Computed properties of ZnSiO3 (Cm)

ZnSiO3 was derived from ZnSnO3 (Cm; itself made from Ga2O3 by substitution) by replacing Sn by Si.

Structure relaxed by PBE in a DFT program. Also run on that structure: the hybrid HSE03 and r2SCAN. Relaxed separately: the machine-learned potential SevenNet-l3i5.

Computing times, on virtual CPUs of a shared Intel Xeon (Granite Rapids) server
Method | k-points | One run
PBE | 10×10×5 | 2.9 min on 1 CPU
r2SCAN | 10×10×5 | 4.6 min on 1 CPU
HSE03 | 5×5×3 | 6.2 min on 1 CPU
SevenNet-l3i5 | n/a | under 1 s on 1 CPU
One run is the wall time to compute the 10-atom cell from scratch, at fixed geometry with those k-points, plus any analysis of its bands, orbitals and charges, which differs between methods.

The crystal is monoclinic, Cm (No. 8), with a = 13.634 Å, b = 2.784 Å, c = 5.931 Å, β = 101.7°. Its sites are O 2a (0.4593, 0, 0.234), 2a (0.5051, 0, 0.719), 2a (0.1818, 0, 0.536), 2a (0.8177, 0, 0.382), 2a (0.8273, 0, 0.929), 2a (0.1590, 0, 0.146); Zn 2a (0.3695, 0, 0.724), 2a (0.0978, 0, 0.799); Si 2a (0.6897, 0, 0.341), 2a (0.8927, 0, 0.190).

At 0 K, SevenNet-l3i5 finds it unstable, with imaginary vibration in a supercell of 80 atoms (down to 38i cm⁻¹).

Band gap (eV): PBE gives 0.79, HSE03 gives 2.19, r2SCAN gives 1.28
Formation energy (eV/atom): PBE gives −1.948, SevenNet-l3i5 gives −1.959
Volume per atom (Å³): PBE gives 11.02, SevenNet-l3i5 gives 10.76
Bulk modulus (GPa): SevenNet-l3i5 gives 68
Harmonic-mean electron mass (m_e): PBE gives 0.323, r2SCAN gives 0.346

In PBE the gap is nearly direct; the valence edge is mainly O p; the conduction edge is mainly Zn s, O s and Si s. The force field rigid-ion Morse has no result, as it relaxes the crystal to another structure.